Computed properties of Ti4Mo3Rh (Pmmm)

Ti4Mo3Rh was built from Ti4Mo3Ir (Pmmm) by replacing Ir by Rh.

How was it computed?
We optimised the atoms and lattice with plane-wave r2SCAN, keeping the symmetry. For comparison we relaxed it with PBEsol.

Computing times, on virtual CPUs of a shared AMD EPYC server
Method | k-points | One run
r2SCAN | 13×9×5 | 82 s on 1 CPU
PBEsol | 13×9×5 | 40 s on 1 CPU
r2SCAN+rVV10 | 13×9×5 | 58 s on 1 CPU
HSE06 | 11×7×4 | 67 s on 6 CPUs
HISS | 11×7×4 | 69 s on 6 CPUs
One run is the wall time to compute the 8-atom cell from scratch, at fixed geometry with those k-points, plus any analysis of its bands, orbitals and charges, which differs between methods.

The resistivity is only the part that phonons cause in a perfect, ordered crystal, by the Boltzmann equation with harmonic phonons and no thermal expansion. In tests, half of 74 compounds measured 1.1 to 2 times r2SCAN's value, or 1.2 to 2.1 times PBEsol's, in part from their defects. A quarter measured more, carbides often several times as much, and a few about a third less than was computed. With a mean free path under about 3 nm a real metal's resistivity begins to saturate. That is left out, and may be why PBEsol puts titanium's and vanadium's about 25% high. Vanadium's is 60% high in r2SCAN, which makes its coupling too strong. The mean over directions is the inverse of the mean conductivity, and is near a polycrystal's value.

Where are the atoms?
The crystal is orthorhombic, Pmmm (No. 47), with a = 3.105 Å, b = 4.478 Å, c = 8.846 Å. Its sites are Ti 1a (0, 0, 0), 1c (0, 0, 1/2), 2r (0, 1/2, 0.253); Mo 1f (1/2, 1/2, 0), 2s (1/2, 0, 0.251); Rh 1h (1/2, 1/2, 1/2).

What does the calculation predict?
Property | r2SCAN | PBEsol
Formation energy (eV/atom) | −0.291 | −0.296
Volume per atom (Å³) | 15.38 | 15.01
Resistivity from phonons at 300 K (mean over directions), in μΩ cm | 30.3 | 24.1
Bulk modulus (GPa) | n/a | 195

It has no band gap in r2SCAN, and the states at the Fermi level are mainly Ti d and Mo d. It has none in HSE06 or HISS either.

What is known of its stability?
At 0 K, r2SCAN finds no imaginary vibration in a supercell of 192 atoms.